Crystal record: LaFe2CoC (P4/mmm)

This crystal was built from ScFe2CoC (P4/mmm) by replacing Sc by La.

Structure relaxed by r2SCAN in our DFT code. Also run on that structure: HLE17 (VASP). Relaxed separately: PBEsol (our DFT code) and the machine-learned potential SevenNet-l3i5.

Computing times, on virtual CPUs of a shared AMD EPYC server
Method | k-points | One run
r2SCAN (our DFT code) | 11×11×11 | 76 s on 1 CPU
PBEsol (our DFT code) | 11×11×11 | 44 s on 1 CPU
r2SCAN+SOC (VASP) | 11×11×11 | not given
HLE17 (VASP) | 11×11×11 | not given
r2SCAN+rVV10 (our DFT code) | 11×11×11 | 56 s on 1 CPU
HSE06 (our DFT code) | 9×9×9 | 59 s on 12 CPUs
RPA@PBEsol (VASP) | n/a | not given
SevenNet-l3i5 | n/a | under 1 s on 1 CPU
PBEsol+DMFT (w2dynamics) | 14×14×14 | not given
One run is the wall time to compute the 5-atom cell from scratch, at fixed geometry with those k-points, plus any analysis of its bands, orbitals and charges, which differs between methods. The RPA's time for a cell covers about twenty starts of its program, on the primitive cell and several k-meshes, which count as one run. DMFT's k-points and times are for primitive cells, which can have fewer atoms, and one run covers its bands and all the iterations of its loop.

r2SCAN tends to overstate a metal's moments. The formation energy's elemental references include diamond-cubic C. HLE17 is the meta-GGA TPSS with its exchange raised by a quarter and its correlation halved, for band gaps. The density of states is a broadened average over interpolated bands, and can be 20% or more from the value at the Fermi level itself. Bulk LaFe2CoC was computed with parallel spins. At its relaxed geometry under PBEsol, the lower of two antiparallel starts ends within 15 meV per magnetic atom, so the true order is left open. That test may not hold for r2SCAN, which finds much larger moments. A review of the runs doubts the spin moment per atom from PBEsol (SIESTA), as the result may owe much to the strain of another method's geometry.

The crystal is tetragonal (P4/mmm). Its primitive cell in fractional coordinates:
a, b, c = 4.11, 4.11, 4.146 Å; α, β, γ = 90°, 90°, 90°
C 0.5 0.5 0.5
La 0 0 0
Fe 0 0.5 0.5
Fe 0.5 0 0.5
Co 0.5 0.5 0

Property | r2SCAN | PBEsol | SevenNet-l3i5 | HLE17
Formation energy (eV/atom) | 0.294 | 0.072 | 0.009 | n/a
Spin moment per atom (μB) | 1.21 | 0.35 | n/a | 1.20
Volume per atom (Å³) | 14.01 | 12.20 | 12.57 | n/a
Bulk modulus (GPa) | 127 | 184 | 196 | n/a
Density of states at E_F (states/eV per atom) | 0.68 | 0.92 | n/a | 0.83
Shear modulus (GPa) | 17 | 72 | 36 | n/a
Highest phonon at Γ (cm⁻¹) | n/a | 509 | 579 | n/a

It has no band gap in r2SCAN. Local-orbital PBEsol in the program SIESTA disagrees on the density of states at E_F, giving 1.23 states/eV per atom. Dynamical mean-field theory (PBEsol+DMFT in w2dynamics; U = 7.3 eV and J = 0.88 eV on Co d; U = 6.6 eV and J = 0.82 eV on Fe d; no 4f states) describes the paramagnet at 600 K. Such results depend on U and J. The paramagnet is a metal whose quasiparticles are damped, so its mass enhancement is rough. It has a mass enhancement of 3.3 and unscreened d moments of up to 1.5 μB.

At 0 K, PBEsol finds no imaginary vibration at the zone centre, though the hybrid HSE06 in our DFT code finds it unstable against strain. In r2SCAN it is unstable against its elements. The RPA's numerical error is about 5 meV per atom in a crystal with a clear gap and 15 in one without (40 in a magnetic metal), or at times three times that, so it doesn't resolve smaller differences. Its formation energies count from magnetic elements whose own energies can be 0.1 to 0.2 eV per atom off. In RPA@PBEsol (VASP), at the r2SCAN geometry and so with some strain energy, this crystal's formation energy from the elements is 0.252 eV/atom.